MgGd2Si2 (P4/mbm)

The starting structure is Materials Project mp-1205813.

Method
VASP relaxed the atoms and the lattice in PBE+U, with PBE PAW potentials (Mg, Si, Gd), a 520 eV cutoff, Gaussian smearing of 0.1 eV, U = 6 eV on Gd f and 4×4×3 k-points along the computed cell's own vectors. The spins are collinear and spin–orbit coupling is left out, so no moment has an orbital part. An atom's moment is the part within a sphere round it, so the atoms' moments needn't add up to the cell's. In a test, a search of spin orders like the one below ended with antiparallel spins for three in four known antiferromagnets, and with parallel ones for seven in eight ferromagnets.

Computing times, on virtual CPUs of a shared server
Method | k-points | Work | Runs | Total CPU time
PBE+U (VASP) | 4×4×3 | 1 cell of 20 atoms, relaxed | 9 | 11 h
A total includes any relaxation, mostly from another method's geometry, and further runs for band edges, spin states, other properties or references, whose cells and meshes can differ.

The PBE+U formation energy is against the pure elements, each relaxed by the same method, and has no fitted corrections. In a test on known compounds, such values lay typically 0.05 eV per atom from measured enthalpies, and over 0.18 in one case of ten. It doesn't show whether the crystal is stable against other compounds.

Structure
The crystal is tetragonal (P4/mbm). Its 20-atom cell in JSON:
{"lattice_angstrom": [[7.2436, 0.0, 0.0], [0.0, 7.2436, 0.0], [0.0, 0.0, 8.536]], "species": ["Mg", "Mg", "Mg", "Mg", "Si", "Si", "Si", "Si", "Si", "Si", "Si", "Si", "Gd", "Gd", "Gd", "Gd", "Gd", "Gd", "Gd", "Gd"], "fractional": [[0.5, 0.5, 0.0], [0.0, 0.0, 0.0], [0.5, 0.5, 0.5], [0.0, 0.0, 0.5], [0.6172, 0.1172, 0.0], [0.3828, 0.8828, 0.0], [0.1172, 0.3828, 0.0], [0.8828, 0.6172, 0.0], [0.6172, 0.1172, 0.5], [0.3828, 0.8828, 0.5], [0.1172, 0.3828, 0.5], [0.8828, 0.6172, 0.5], [0.1787, 0.6787, 0.25], [0.8213, 0.3213, 0.25], [0.6787, 0.8213, 0.25], [0.3213, 0.1787, 0.25], [0.1787, 0.6787, 0.75], [0.8213, 0.3213, 0.75], [0.6787, 0.8213, 0.75], [0.3213, 0.1787, 0.75]]}

Spin moments in μB, in the same order of atoms:
PBE+U: 0.00 0.00 0.00 0.00 0.00 0.00 0.00 0.00 0.00 0.00 0.00 0.00 6.94 6.94 −6.94 −6.94 −6.94 −6.94 6.94 6.94

Results
Net spin moment of the 20-atom cell: PBE+U gives 0.00 μB
Formation energy: PBE+U gives −0.684 eV/atom
Volume: PBE+U gives 22.39 Å³ per atom

In PBE+U the state given has antiparallel spins that cancel, and no gap or one of under 0.1 eV. Its spins started with sizes of 7 μB on Gd. The cell was doubled to hold this order. The crystal was first relaxed from a start with parallel spins, and two other patterns of signs were then tried at that geometry. The lower lay 12 meV per atom of Gd below the first state, so it was relaxed in its turn and is the one given. The first had parallel spins, with a net moment of 56.84 μB for this cell. An order that wasn't tried may lie lower. The relaxation kept the symmetry of the atoms and their starting spins. Any distortions of under 0.02 Å were then averaged out.